Relaxed structures from a DFT study of B on Sc's site in Sc2O3 (Ia-3)

They can include metastable forms and reference structures, such as a clean host or a free molecule. Learned potentials proposed many of the starting structures, and made any amorphous part.

A periodic cell (BO48Sc31), relaxed in r2SCAN:
80
Lattice="0 0 -9.8336 0 9.8336 0 9.8336 0 0" pbc="T T T"
Sc 2.47 2.83 -9.795
Sc 4.936 9.811 -9.829
B 0.535 0.541 -9.294
O 3.563 1.307 -8.898
O 6.316 3.611 -8.925
O 1.372 6.305 -8.87
O 9.261 1.159 -8.675
O 8.257 8.412 -8.748
O 1.153 9.265 -8.674
O 5.829 6.288 -8.562
O 6.302 0.964 -8.461
O 0.937 3.564 -8.528
O 8.557 5.803 -8.452
O 3.913 8.458 -8.531
O 3.614 3.98 -8.449
Sc 9.743 7.405 -7.788
Sc 4.955 2.464 -7.746
Sc 2.828 0.041 -7.363
Sc 7.02 4.903 -7.398
Sc 2.088 4.958 -7.373
Sc 7.74 9.768 -7.396
Sc 0.038 2.475 -7.007
Sc 4.91 7.371 -7.045
O 1.303 0.94 -6.272
O 8.544 3.959 -6.326
O 3.619 5.856 -6.315
O 6.205 8.89 -6.322
O 3.978 1.386 -6.221
O 5.854 3.523 -6.217
O 0.908 6.318 -6.226
O 8.931 8.446 -6.177
O 8.46 1.303 -5.918
O 1.385 3.614 -5.856
O 6.3 6.198 -5.88
O 3.509 8.543 -5.879
Sc 9.814 0.004 -4.896
Sc 2.463 2.089 -4.878
Sc 7.371 2.793 -4.927
Sc 4.916 4.917 -4.922
Sc 9.814 4.921 -4.929
Sc 2.438 7.017 -4.936
Sc 7.369 7.71 -4.925
Sc 4.905 9.815 -4.916
O 6.289 1.276 -4.006
O 3.522 3.62 -3.981
O 8.41 6.177 -3.999
O 1.387 8.554 -4.029
O 5.837 8.412 -3.659
O 8.89 3.511 -3.63
O 3.957 6.3 -3.639
O 3.612 0.91 -3.52
O 0.964 1.374 -3.53
O 6.197 3.955 -3.537
O 1.273 5.832 -3.547
O 8.53 8.881 -3.539
Sc 4.903 2.437 -2.815
Sc 9.82 7.364 -2.818
Sc 2.791 4.91 -2.466
Sc 7.712 4.909 -2.467
Sc 7.016 9.823 -2.471
Sc 2.05 9.745 -2.438
Sc 9.768 2.439 -2.091
Sc 4.912 7.37 -2.126
O 8.41 1.085 -1.574
O 1.304 3.916 -1.378
O 6.178 5.837 -1.424
O 1.088 8.26 -1.428
O 3.655 8.93 -1.392
O 5.804 1.384 -1.279
O 3.957 3.51 -1.294
O 8.879 6.296 -1.305
O 6.297 8.529 -0.956
O 8.444 3.656 -0.903
O 3.512 6.208 -0.947
O 1.156 1.165 -0.563
Sc 7.402 2.047 -0.089
Sc 2.438 7.743 -0.066
Sc 0.007 4.937 -0.023
Sc 4.918 4.906 -0.022
Sc 7.364 7.018 -0.01

A periodic cell (BO48Sc31, charge +2), relaxed in r2SCAN:
80
Lattice="0 0 -9.8336 0 9.8336 0 9.8336 0 0" pbc="T T T"
Sc 7.447 2.045 -9.801
Sc 0.023 4.907 -9.816
Sc 4.98 4.9 -9.828
Sc 2.555 7.681 -9.743
B 9.56 9.571 -9.259
O 3.568 1.298 -8.892
O 6.394 3.592 -8.892
O 1.419 6.224 -8.852
O 8.49 8.573 -8.848
O 1.027 8.985 -8.798
O 9.115 1.031 -8.663
O 0.94 3.505 -8.556
O 5.876 6.328 -8.543
O 3.916 8.436 -8.519
O 6.26 0.921 -8.446
O 3.691 3.999 -8.417
O 8.555 5.884 -8.44
Sc 4.959 2.466 -7.723
Sc 9.832 7.325 -7.707
Sc 2.796 0.055 -7.394
Sc 2.139 4.899 -7.364
Sc 7.052 4.907 -7.368
Sc 7.704 9.785 -7.306
Sc 0.048 2.394 -7.077
Sc 4.898 7.338 -7.005
O 8.576 3.928 -6.353
O 1.287 0.87 -6.339
O 3.622 5.855 -6.274
O 6.185 8.857 -6.305
O 3.969 1.369 -6.243
O 5.877 3.514 -6.197
O 0.953 6.299 -6.191
O 8.9 8.404 -6.184
O 8.458 1.266 -5.906
O 1.396 3.578 -5.9
O 6.303 6.184 -5.859
O 3.466 8.56 -5.861
Sc 2.481 2.118 -4.946
Sc 7.405 2.787 -4.928
Sc 0.022 4.864 -4.939
Sc 4.928 4.901 -4.91
Sc 2.451 7.03 -4.874
Sc 7.348 7.693 -4.93
Sc 0.005 9.815 -4.893
Sc 4.908 9.822 -4.936
O 6.331 1.262 -3.989
O 3.538 3.616 -3.977
O 8.439 6.176 -3.98
O 1.36 8.519 -3.783
O 0.946 1.411 -3.711
O 8.923 3.505 -3.631
O 3.982 6.304 -3.611
O 5.831 8.435 -3.622
O 8.505 8.866 -3.556
O 3.668 0.949 -3.546
O 6.239 3.964 -3.519
O 1.277 5.832 -3.534
Sc 9.728 7.302 -2.888
Sc 4.955 2.474 -2.805
Sc 2.178 0.14 -2.493
Sc 2.837 4.92 -2.456
Sc 7.004 9.778 -2.502
Sc 7.749 4.858 -2.445
Sc 0.157 2.503 -2.11
Sc 4.905 7.356 -2.095
O 8.698 0.834 -1.422
O 1.317 4.087 -1.361
O 6.263 5.871 -1.387
O 3.497 8.85 -1.354
O 5.97 1.393 -1.282
O 4.049 3.553 -1.294
O 8.975 6.362 -1.267
O 1.68 1.491 -1.172
O 8.501 3.556 -0.939
O 3.557 6.203 -0.899
O 6.27 8.551 -0.927
O 9.569 9.577 -0.943
Sc 4.917 0.032 -0.007
Sc 2.513 2.841 -0.015
Sc 7.382 7.051 -0.008

A periodic cell (BO48Sc31, charge +4), relaxed in r2SCAN:
80
Lattice="0 0 -9.8336 0 9.8336 0 9.8336 0 0" pbc="T T T"
Sc 7.426 2.091 -9.783
Sc 2.51 2.848 -9.761
Sc 2.589 7.654 -9.74
O 3.526 1.284 -8.95
O 6.371 3.599 -8.904
O 1.402 6.234 -8.87
O 8.587 8.648 -8.942
B 9.645 9.617 -8.95
O 9.167 1.062 -8.556
O 0.93 3.523 -8.554
O 5.872 6.32 -8.563
O 1.083 9.045 -8.649
O 3.643 3.965 -8.454
O 8.553 5.896 -8.463
O 3.938 8.445 -8.527
O 6.258 0.932 -8.447
Sc 4.953 2.458 -7.725
Sc 9.831 7.293 -7.691
Sc 2.79 0.04 -7.371
Sc 2.132 4.91 -7.361
Sc 7.045 4.917 -7.379
Sc 7.672 9.803 -7.278
Sc 0.052 2.424 -7.036
Sc 4.903 7.335 -7.018
O 8.568 3.933 -6.368
O 1.296 0.89 -6.295
O 3.976 1.367 -6.254
O 3.625 5.847 -6.294
O 6.182 8.857 -6.308
O 5.86 3.518 -6.222
O 0.954 6.3 -6.196
O 8.889 8.421 -6.205
O 8.45 1.265 -5.884
O 1.405 3.595 -5.89
O 6.306 6.189 -5.872
O 3.472 8.551 -5.859
Sc 2.501 2.133 -4.951
Sc 7.366 2.791 -4.959
Sc 0.01 4.873 -4.975
Sc 4.926 4.901 -4.922
Sc 2.479 7.006 -4.888
Sc 7.342 7.689 -4.936
Sc 4.915 9.819 -4.947
Sc 9.83 9.826 -4.904
O 6.329 1.257 -3.997
O 3.559 3.607 -3.967
O 8.435 6.17 -4.008
O 1.386 8.504 -3.802
O 0.986 1.414 -3.655
O 8.884 3.524 -3.674
O 3.979 6.286 -3.611
O 5.836 8.432 -3.625
O 3.68 0.949 -3.535
O 6.229 3.966 -3.532
O 1.278 5.787 -3.536
O 8.536 8.858 -3.526
Sc 9.747 7.249 -2.935
Sc 4.985 2.471 -2.802
Sc 2.213 0.056 -2.602
Sc 2.837 4.881 -2.47
Sc 7.706 4.893 -2.469
Sc 6.999 9.756 -2.528
Sc 0.042 2.595 -2.227
Sc 4.896 7.349 -2.109
O 8.744 0.884 -1.416
O 1.333 3.904 -1.383
O 6.253 5.879 -1.389
O 3.473 8.854 -1.356
O 6.033 1.397 -1.283
O 4.01 3.483 -1.275
O 8.991 6.386 -1.288
O 0.078 0.15 -0.962
O 1.196 1.089 -0.987
O 8.474 3.597 -0.97
O 3.549 6.182 -0.908
O 6.271 8.547 -0.937
Sc 4.939 0.024 -0.011
Sc 0.016 4.912 -0.002
Sc 4.976 4.893 -0.014
Sc 7.381 7.053 -0.027

A periodic cell (BO48Sc31, charge -2), relaxed in r2SCAN:
80
Lattice="0 0 -9.8336 0 9.8336 0 9.8336 0 0" pbc="T T T"
Sc 2.333 2.714 -9.647
B 0.737 0.731 -9.105
O 3.714 1.311 -8.988
O 6.331 3.605 -8.936
O 1.381 6.324 -8.875
O 9.186 1.168 -8.72
O 8.211 8.392 -8.738
O 1.123 9.18 -8.665
O 5.806 6.281 -8.565
O 6.333 0.958 -8.463
O 0.857 3.707 -8.525
O 8.549 5.824 -8.474
O 3.913 8.485 -8.537
O 3.603 3.957 -8.416
Sc 4.975 2.458 -7.764
Sc 9.763 7.455 -7.81
Sc 2.722 0.188 -7.51
Sc 7.04 4.896 -7.405
Sc 2.08 4.968 -7.377
Sc 7.766 9.785 -7.406
Sc 0.198 2.325 -7.121
Sc 4.883 7.397 -7.048
O 8.544 3.966 -6.338
O 3.619 5.859 -6.311
O 6.205 8.896 -6.334
O 3.966 1.419 -6.242
O 5.866 3.524 -6.225
O 0.909 6.321 -6.229
O 8.928 8.439 -6.173
O 1.318 0.847 -6.128
O 8.493 1.3 -5.93
O 1.429 3.594 -5.879
O 6.29 6.199 -5.888
O 3.505 8.534 -5.87
Sc 7.406 2.788 -4.96
Sc 9.821 4.879 -4.973
Sc 4.869 9.81 -4.956
Sc 2.467 2.07 -4.869
Sc 4.913 4.906 -4.93
Sc 2.44 7.032 -4.937
Sc 7.361 7.703 -4.942
Sc 9.803 9.832 -4.861
O 6.289 1.27 -4.039
O 3.532 3.61 -3.979
O 8.412 6.156 -4.027
O 1.37 8.54 -4.009
O 5.819 8.403 -3.679
O 8.906 3.501 -3.64
O 6.209 3.949 -3.555
O 1.279 5.796 -3.554
O 3.958 6.282 -3.636
O 3.614 0.901 -3.513
O 0.967 1.372 -3.51
O 8.512 8.841 -3.531
Sc 4.907 2.432 -2.805
Sc 9.832 7.334 -2.84
Sc 7.713 4.894 -2.482
Sc 7.004 9.823 -2.502
Sc 2.798 4.876 -2.438
Sc 2.032 9.752 -2.38
Sc 9.793 2.43 -2.079
Sc 4.903 7.354 -2.132
O 8.402 1.095 -1.631
O 1.308 3.905 -1.351
O 6.166 5.81 -1.434
O 1.103 8.204 -1.44
O 3.67 8.919 -1.395
O 5.834 1.361 -1.296
O 3.977 3.499 -1.303
O 8.851 6.305 -1.332
O 6.315 8.504 -0.994
O 8.449 3.662 -0.916
O 3.51 6.198 -0.938
O 1.176 1.116 -0.656
Sc 7.463 2.025 -0.083
Sc 4.888 4.862 -0.024
Sc 0.009 4.974 -0.041
Sc 7.343 6.993 -0.013
Sc 2.437 7.756 -0.049
Sc 4.982 9.796 -0.003

A periodic cell (BO48Sc31, charge -1, atomic moments summing to 0.6 μB), relaxed in r2SCAN:
80
Lattice="0 0 -9.8336 0 9.8336 0 9.8336 0 0" pbc="T T T"
Sc 4.968 9.804 -9.831
Sc 2.4 2.787 -9.694
B 0.593 0.597 -9.24
O 3.673 1.309 -8.961
O 6.325 3.616 -8.927
O 1.376 6.33 -8.866
O 9.233 1.164 -8.7
O 8.235 8.412 -8.738
O 1.135 9.232 -8.67
O 5.816 6.291 -8.557
O 6.327 0.97 -8.458
O 0.875 3.675 -8.529
O 8.551 5.825 -8.456
O 3.909 8.48 -8.528
O 3.609 3.978 -8.423
Sc 4.97 2.468 -7.753
Sc 9.748 7.433 -7.791
Sc 2.783 0.145 -7.435
Sc 7.032 4.905 -7.394
Sc 2.082 4.972 -7.369
Sc 7.749 9.781 -7.389
Sc 0.141 2.403 -7.051
Sc 4.892 7.391 -7.041
O 8.554 3.96 -6.335
O 3.617 5.867 -6.308
O 6.202 8.899 -6.325
O 1.305 0.877 -6.161
O 3.975 1.415 -6.226
O 5.863 3.53 -6.217
O 0.907 6.327 -6.221
O 8.925 8.445 -6.166
O 8.477 1.309 -5.924
O 1.413 3.611 -5.86
O 6.294 6.203 -5.878
O 3.498 8.558 -5.88
Sc 9.802 0.006 -4.865
Sc 2.466 2.084 -4.864
Sc 7.387 2.796 -4.942
Sc 4.912 4.915 -4.923
Sc 9.816 4.906 -4.948
Sc 2.441 7.036 -4.933
Sc 7.362 7.711 -4.927
Sc 4.886 9.819 -4.932
O 6.288 1.279 -4.019
O 3.527 3.62 -3.97
O 8.41 6.171 -4.011
O 1.378 8.553 -4.01
O 5.823 8.414 -3.667
O 8.896 3.512 -3.632
O 3.957 6.296 -3.634
O 3.613 0.91 -3.509
O 0.967 1.379 -3.507
O 6.2 3.959 -3.541
O 1.278 5.818 -3.547
O 8.516 8.86 -3.524
Sc 4.903 2.443 -2.801
Sc 9.827 7.354 -2.824
Sc 7.709 4.911 -2.471
Sc 7.01 9.829 -2.484
Sc 2.793 4.896 -2.447
Sc 2.042 9.752 -2.403
Sc 9.777 2.448 -2.085
Sc 4.907 7.366 -2.126
O 8.409 1.096 -1.597
O 1.306 3.913 -1.358
O 6.169 5.827 -1.424
O 1.093 8.239 -1.425
O 3.667 8.929 -1.392
O 5.824 1.38 -1.284
O 3.957 3.503 -1.281
O 8.858 6.313 -1.318
O 6.312 8.519 -0.977
O 8.441 3.671 -0.909
O 3.51 6.206 -0.939
O 1.163 1.135 -0.602
Sc 7.43 2.046 -0.086
Sc 2.444 7.753 -0.057
Sc 4.903 4.89 -0.018
Sc 0.004 4.971 -0.032
Sc 7.352 7.013 -0.006

A periodic cell (BO48Sc31, charge +1, atomic moments summing to 0.8 μB), relaxed in r2SCAN:
80
Lattice="0 0 -9.8336 0 9.8336 0 9.8336 0 0" pbc="T T T"
Sc 2.477 2.831 -9.793
Sc 4.94 9.819 -9.818
B 0.532 0.534 -9.303
O 3.563 1.306 -8.9
O 6.32 3.613 -8.92
O 1.381 6.305 -8.871
O 9.255 1.152 -8.684
O 8.256 8.413 -8.743
O 1.151 9.258 -8.683
O 5.83 6.293 -8.562
O 6.303 0.965 -8.454
O 0.934 3.566 -8.532
O 3.92 8.462 -8.531
O 3.617 3.98 -8.45
O 8.557 5.835 -8.441
Sc 9.778 7.407 -7.771
Sc 4.951 2.469 -7.737
Sc 2.826 0.045 -7.358
Sc 7.016 4.908 -7.388
Sc 2.097 4.953 -7.369
Sc 7.732 9.787 -7.37
Sc 0.041 2.48 -7.008
Sc 4.907 7.368 -7.039
O 1.301 0.937 -6.272
O 8.544 3.962 -6.332
O 3.618 5.859 -6.311
O 6.203 8.891 -6.32
O 3.975 1.388 -6.218
O 5.855 3.526 -6.215
O 0.914 6.322 -6.224
O 8.931 8.444 -6.179
O 8.46 1.307 -5.914
O 1.385 3.618 -5.859
O 6.299 6.201 -5.877
O 3.502 8.548 -5.877
Sc 9.816 0.019 -4.894
Sc 2.465 2.1 -4.884
Sc 7.364 2.798 -4.926
Sc 4.914 4.917 -4.92
Sc 9.815 4.922 -4.931
Sc 2.446 7.02 -4.929
Sc 7.363 7.71 -4.924
Sc 4.902 9.817 -4.915
O 6.289 1.275 -4.005
O 3.523 3.621 -3.979
O 8.409 6.182 -3.998
O 1.393 8.559 -4.003
O 5.835 8.413 -3.656
O 8.889 3.518 -3.631
O 3.957 6.301 -3.636
O 3.61 0.917 -3.515
O 0.963 1.383 -3.532
O 6.199 3.96 -3.536
O 1.274 5.832 -3.545
O 8.535 8.886 -3.537
Sc 4.907 2.448 -2.817
Sc 9.815 7.352 -2.828
Sc 2.796 4.911 -2.469
Sc 7.708 4.912 -2.47
Sc 7.006 9.816 -2.485
Sc 2.062 9.777 -2.43
Sc 9.782 2.466 -2.102
Sc 4.91 7.367 -2.127
O 8.411 1.092 -1.577
O 1.303 3.924 -1.375
O 6.178 5.839 -1.426
O 1.091 8.26 -1.424
O 3.655 8.935 -1.392
O 5.832 1.394 -1.278
O 3.959 3.506 -1.29
O 8.884 6.301 -1.3
O 6.298 8.536 -0.951
O 8.442 3.658 -0.902
O 3.514 6.207 -0.946
O 1.151 1.154 -0.577
Sc 7.405 2.065 -0.059
Sc 2.462 7.736 -0.052
Sc 0.017 4.944 -0.019
Sc 4.92 4.906 -0.021
Sc 7.349 7.007 -0.022

A periodic cell (BO48Sc31, charge +3, atomic moments summing to 0.9 μB), relaxed in r2SCAN:
80
Lattice="0 0 -9.8336 0 9.8336 0 9.8336 0 0" pbc="T T T"
Sc 7.418 2.077 -9.782
Sc 2.509 2.826 -9.81
Sc 0.024 4.912 -9.822
Sc 2.573 7.673 -9.745
B 9.613 9.627 -9.148
O 3.563 1.291 -8.906
O 6.379 3.599 -8.894
O 1.411 6.234 -8.864
O 8.542 8.615 -8.909
O 1.066 9.033 -8.744
O 9.134 1.063 -8.606
O 0.936 3.517 -8.556
O 5.873 6.323 -8.555
O 8.555 5.896 -8.452
O 3.928 8.438 -8.525
O 6.262 0.928 -8.441
O 3.67 3.983 -8.428
Sc 4.949 2.463 -7.718
Sc 0.002 7.32 -7.706
Sc 2.789 0.048 -7.391
Sc 2.139 4.904 -7.365
Sc 7.05 4.915 -7.37
Sc 7.698 9.793 -7.297
Sc 0.051 2.409 -7.057
Sc 4.9 7.337 -7.015
O 8.573 3.93 -6.361
O 1.291 0.878 -6.317
O 3.625 5.853 -6.284
O 6.184 8.858 -6.309
O 3.967 1.369 -6.243
O 5.874 3.517 -6.206
O 0.952 6.303 -6.198
O 8.895 8.412 -6.198
O 8.455 1.262 -5.894
O 1.405 3.586 -5.898
O 6.303 6.188 -5.867
O 3.465 8.556 -5.865
Sc 0.021 4.862 -4.958
Sc 2.489 2.127 -4.947
Sc 7.394 2.788 -4.942
Sc 4.927 4.901 -4.918
Sc 2.463 7.02 -4.882
Sc 7.344 7.69 -4.938
Sc 0.004 9.821 -4.894
Sc 4.904 9.82 -4.949
O 6.324 1.26 -4
O 3.549 3.614 -3.973
O 8.436 6.166 -4.001
O 1.37 8.515 -3.78
O 0.959 1.411 -3.687
O 8.914 3.506 -3.645
O 3.98 6.293 -3.612
O 5.825 8.429 -3.63
O 3.673 0.953 -3.537
O 6.237 3.963 -3.526
O 1.28 5.81 -3.542
O 8.514 8.861 -3.536
Sc 9.738 7.266 -2.921
Sc 4.969 2.475 -2.806
Sc 2.2 0.111 -2.533
Sc 2.835 4.903 -2.464
Sc 7.735 4.865 -2.459
Sc 6.976 9.759 -2.534
Sc 0.111 2.536 -2.144
Sc 4.9 7.345 -2.101
O 8.687 0.799 -1.366
O 1.315 4.014 -1.383
O 6.26 5.863 -1.386
O 3.497 8.849 -1.356
O 6 1.394 -1.285
O 4.022 3.512 -1.284
O 8.981 6.371 -1.282
O 1.544 1.38 -1.087
O 8.494 3.559 -0.95
O 3.553 6.192 -0.905
O 6.271 8.543 -0.938
O 9.664 9.741 -0.902
Sc 4.933 0.025 -0.003
Sc 4.968 4.895 0.001
Sc 7.377 7.047 -0.02

A periodic cell (BO48Sc31), relaxed in r2SCAN:
80
Lattice="0 0 -9.8336 0 9.8336 0 9.8336 0 0" pbc="T T T"
Sc 0.024 0.048 -9.827
Sc 4.9 0.017 -9.798
Sc 2.543 7.728 -9.794
O 3.664 1.411 -9.071
O 6.311 3.624 -8.913
O 1.394 6.234 -8.872
O 8.521 8.548 -8.876
O 4.144 8.293 -8.735
O 8.919 1.385 -8.528
O 0.941 3.533 -8.55
O 5.902 6.293 -8.539
O 6.251 0.93 -8.435
O 3.63 4.033 -8.443
O 8.561 5.851 -8.443
O 1.462 8.918 -8.115
Sc 4.879 2.414 -7.746
Sc 9.809 7.322 -7.691
Sc 2.114 4.908 -7.382
Sc 7.023 4.908 -7.386
Sc 7.735 9.825 -7.371
Sc 4.873 7.411 -7.127
Sc 0.021 2.455 -7.043
B 2.05 9.4 -6.931
O 1.42 0.682 -6.344
O 8.577 3.95 -6.338
O 3.61 5.93 -6.316
O 6.133 8.893 -6.327
O 5.891 3.568 -6.224
O 0.912 6.265 -6.19
O 8.866 8.421 -6.178
O 3.044 8.699 -6.224
O 4.084 1.556 -6.1
O 8.502 1.279 -5.853
O 1.394 3.554 -5.876
O 6.303 6.218 -5.873
Sc 4.914 0.109 -4.982
Sc 4.919 4.937 -4.952
Sc 2.53 2.098 -4.935
Sc 7.368 2.82 -4.946
Sc 9.827 4.888 -4.904
Sc 2.406 7.031 -4.925
Sc 7.327 7.707 -4.914
Sc 9.796 9.811 -4.839
O 6.308 1.29 -4.029
O 3.521 3.648 -3.986
O 8.442 6.2 -3.97
O 1.391 8.536 -3.928
O 0.938 1.388 -3.654
O 3.96 6.358 -3.664
O 5.824 8.477 -3.658
O 8.883 3.512 -3.635
O 3.634 0.936 -3.52
O 6.205 3.989 -3.544
O 1.286 5.864 -3.545
O 8.542 8.878 -3.499
Sc 4.929 2.478 -2.808
Sc 0.001 7.369 -2.769
Sc 7.017 0.007 -2.455
Sc 2.821 4.938 -2.468
Sc 7.717 4.912 -2.457
Sc 2.121 0.006 -2.431
Sc 0.018 2.468 -2.115
Sc 4.92 7.407 -2.121
O 8.583 0.916 -1.369
O 1.295 3.998 -1.42
O 6.214 5.873 -1.398
O 3.637 8.906 -1.426
O 5.908 1.415 -1.322
O 4 3.566 -1.318
O 8.899 6.305 -1.283
O 0.952 8.454 -1.198
O 3.523 6.219 -0.956
O 6.357 8.554 -0.975
O 1.395 1.306 -0.942
O 8.459 3.624 -0.944
Sc 7.373 2.11 0.001
Sc 2.504 2.819 -0.006
Sc 0.018 4.919 -0.007
Sc 4.934 4.925 -0.007
Sc 7.386 7.045 -0.01

A periodic cell (BO48Sc31, charge +2), relaxed in r2SCAN:
80
Lattice="0 0 -9.8336 0 9.8336 0 9.8336 0 0" pbc="T T T"
O 3.731 1.492 -9.23
O 6.257 3.63 -8.912
O 8.614 8.541 -8.865
O 1.325 6.345 -8.838
O 8.906 1.397 -8.578
O 0.908 3.588 -8.563
O 5.769 6.407 -8.551
O 6.239 0.913 -8.456
O 3.803 8.508 -8.48
O 3.595 4.031 -8.442
O 8.461 5.826 -8.431
O 2.567 9.216 -8.031
Sc 4.844 2.386 -7.801
Sc 9.684 7.208 -7.638
Sc 2.092 4.925 -7.377
Sc 6.937 4.877 -7.381
Sc 7.756 9.825 -7.379
Sc 9.789 2.508 -7.079
Sc 4.899 7.368 -6.971
B 2.791 9.796 -6.633
O 3.774 1.115 -6.411
O 8.505 3.963 -6.355
O 1.494 0.508 -6.269
O 3.588 5.906 -6.293
O 6.194 8.879 -6.317
O 5.78 3.453 -6.216
O 0.901 6.25 -6.169
O 8.861 8.397 -6.178
O 8.537 1.274 -5.884
O 1.36 3.527 -5.904
O 6.272 6.184 -5.867
O 3.39 8.659 -5.855
Sc 4.947 0.001 -4.929
Sc 2.441 2.067 -4.921
Sc 7.357 2.786 -4.949
Sc 4.879 4.891 -4.935
Sc 9.812 4.877 -4.892
Sc 2.409 7.027 -4.89
Sc 7.36 7.691 -4.903
Sc 0.008 9.77 -4.89
O 6.302 1.277 -4.035
O 3.49 3.603 -4.029
O 8.431 6.182 -3.971
O 1.385 8.524 -3.885
O 0.943 1.396 -3.667
O 5.828 8.45 -3.653
O 3.637 0.943 -3.561
O 8.853 3.505 -3.65
O 6.186 3.973 -3.555
O 3.956 6.31 -3.641
O 1.26 5.843 -3.535
O 8.536 8.863 -3.511
Sc 4.908 2.476 -2.819
Sc 9.813 7.357 -2.777
Sc 7.018 0.003 -2.492
Sc 2.799 4.913 -2.497
Sc 7.682 4.911 -2.464
Sc 2.133 0.018 -2.444
Sc 0.003 2.502 -2.149
Sc 4.917 7.379 -2.133
O 8.541 0.959 -1.432
O 1.263 4.022 -1.421
O 6.191 5.877 -1.381
O 3.64 8.879 -1.391
O 5.899 1.414 -1.339
O 3.976 3.59 -1.345
O 8.862 6.324 -1.277
O 0.94 8.463 -1.192
O 1.362 1.319 -0.964
O 3.485 6.221 -0.954
O 6.341 8.565 -0.958
O 8.438 3.644 -0.949
Sc 4.926 0.088 -0.053
Sc 9.754 0.103 -0.124
Sc 2.463 7.679 -0.08
Sc 7.351 2.147 -0.01
Sc 2.46 2.854 -0.035
Sc 4.89 4.924 -0.009
Sc 9.809 4.93 -0.03
Sc 7.357 7.059 -0.016

A periodic cell (BO48Sc31, charge +4), relaxed in r2SCAN:
80
Lattice="0 0 -9.8336 0 9.8336 0 9.8336 0 0" pbc="T T T"
O 3.443 1.067 -8.911
O 6.25 3.616 -8.88
O 8.593 8.526 -8.869
O 1.338 6.377 -8.828
O 8.896 1.392 -8.585
O 0.899 3.605 -8.57
O 5.721 6.403 -8.567
O 3.798 8.585 -8.587
O 6.189 0.915 -8.481
O 3.591 3.843 -8.435
O 8.446 5.813 -8.445
O 2.879 9.725 -8.307
Sc 4.914 2.407 -7.696
Sc 9.661 7.191 -7.634
Sc 2.106 4.918 -7.373
Sc 6.942 4.889 -7.373
Sc 7.749 9.828 -7.381
Sc 9.775 2.524 -7.08
Sc 4.905 7.388 -6.993
B 2.852 0.137 -6.416
O 1.532 0.569 -6.269
O 3.808 1.215 -6.268
O 8.497 3.969 -6.349
O 3.598 5.924 -6.326
O 6.181 8.901 -6.318
O 5.782 3.45 -6.208
O 0.905 6.244 -6.178
O 8.866 8.416 -6.193
O 3.348 8.721 -5.96
O 8.542 1.28 -5.889
O 1.351 3.549 -5.906
O 6.261 6.204 -5.892
Sc 7.375 2.79 -4.933
Sc 4.888 4.918 -4.928
Sc 9.804 4.888 -4.897
Sc 2.394 7.026 -4.908
Sc 7.369 7.689 -4.921
Sc 0.011 9.777 -4.895
Sc 4.98 9.827 -4.874
Sc 2.412 2.149 -4.849
O 6.314 1.274 -4.018
O 3.503 3.63 -4.002
O 8.427 6.189 -3.982
O 1.399 8.524 -3.914
O 3.948 6.313 -3.661
O 5.85 8.433 -3.65
O 0.934 1.393 -3.644
O 8.857 3.506 -3.645
O 6.183 3.977 -3.559
O 3.635 0.951 -3.54
O 1.269 5.84 -3.534
O 8.55 8.87 -3.531
Sc 4.907 2.477 -2.823
Sc 9.811 7.353 -2.794
Sc 2.134 0.005 -2.461
Sc 7.055 0 -2.528
Sc 2.787 4.894 -2.499
Sc 7.683 4.913 -2.473
Sc 4.933 7.328 -2.165
Sc 9.811 2.493 -2.149
O 8.522 0.97 -1.438
O 1.264 3.994 -1.397
O 6.179 5.836 -1.367
O 3.672 8.85 -1.427
O 5.865 1.402 -1.32
O 3.93 3.483 -1.288
O 8.859 6.326 -1.286
O 0.943 8.454 -1.213
O 3.493 6.163 -0.975
O 6.374 8.547 -0.98
O 1.362 1.288 -0.936
O 8.428 3.648 -0.946
Sc 2.462 7.622 -0.171
Sc 5.06 9.823 -0.151
Sc 9.708 0.071 -0.139
Sc 7.359 2.157 -0.002
Sc 2.351 2.841 -0.045
Sc 4.88 4.872 -0.006
Sc 9.791 4.941 -0.037
Sc 7.358 7.022 -0.018

A periodic cell (BO48Sc31, charge -2), relaxed in r2SCAN:
80
Lattice="0 0 -9.8336 0 9.8336 0 9.8336 0 0" pbc="T T T"
Sc 0.076 0.144 -9.776
Sc 2.413 2.726 -9.755
Sc 4.903 4.903 -9.815
Sc 7.38 7.039 -9.812
Sc 2.536 7.744 -9.796
Sc 4.909 9.795 -9.778
O 3.707 1.385 -9.108
O 6.29 3.615 -8.909
O 1.394 6.273 -8.885
O 8.514 8.57 -8.873
O 8.743 1.476 -8.573
O 0.887 3.63 -8.563
O 4.09 8.289 -8.649
O 5.902 6.275 -8.53
O 6.209 0.898 -8.437
O 3.598 3.976 -8.432
O 8.569 5.867 -8.435
O 1.367 8.966 -8.224
B 1.422 0.436 -7.751
Sc 4.876 2.376 -7.742
Sc 9.832 7.353 -7.695
Sc 7.727 0.003 -7.386
Sc 2.104 4.923 -7.383
Sc 7.027 4.898 -7.382
Sc 0.063 2.407 -7.136
Sc 4.872 7.421 -7.011
O 1.351 0.713 -6.39
O 8.578 3.973 -6.33
O 3.623 5.806 -6.306
O 6.246 8.888 -6.322
O 5.906 3.533 -6.223
O 0.939 6.276 -6.193
O 8.902 8.412 -6.19
O 4.086 1.504 -6.114
O 8.514 1.268 -5.877
O 1.419 3.552 -5.904
O 6.315 6.195 -5.846
O 3.693 8.398 -5.636
Sc 4.906 -0.001 -4.98
Sc 2.545 2.067 -4.965
Sc 7.398 2.786 -4.955
Sc 0.022 4.878 -4.93
Sc 4.932 4.886 -4.937
Sc 2.507 7.003 -4.901
Sc 7.369 7.701 -4.914
Sc 0.002 9.778 -4.885
O 6.366 1.277 -3.98
O 3.523 3.599 -3.987
O 8.471 6.191 -3.981
O 1.396 8.507 -3.947
O 0.95 1.372 -3.706
O 8.9 3.515 -3.65
O 4.013 6.249 -3.602
O 5.908 8.427 -3.615
O 3.648 0.925 -3.513
O 6.223 3.961 -3.536
O 1.297 5.823 -3.503
O 8.579 8.873 -3.516
Sc 4.932 2.431 -2.805
Sc 0.034 7.367 -2.773
Sc 7.72 4.92 -2.47
Sc 2.132 9.812 -2.471
Sc 7.048 9.825 -2.454
Sc 2.832 4.882 -2.439
Sc 0.014 2.463 -2.154
Sc 4.942 7.37 -2.116
O 8.581 0.967 -1.407
O 1.287 3.974 -1.39
O 6.214 5.845 -1.383
O 3.647 8.87 -1.427
O 5.882 1.359 -1.322
O 4.004 3.534 -1.303
O 8.883 6.327 -1.29
O 0.959 8.466 -1.225
O 1.414 1.309 -1.055
O 8.445 3.65 -0.969
O 3.515 6.203 -0.931
O 6.359 8.527 -0.949
Sc 7.33 2.127 -0.04
Sc 0.013 4.951 -0.031
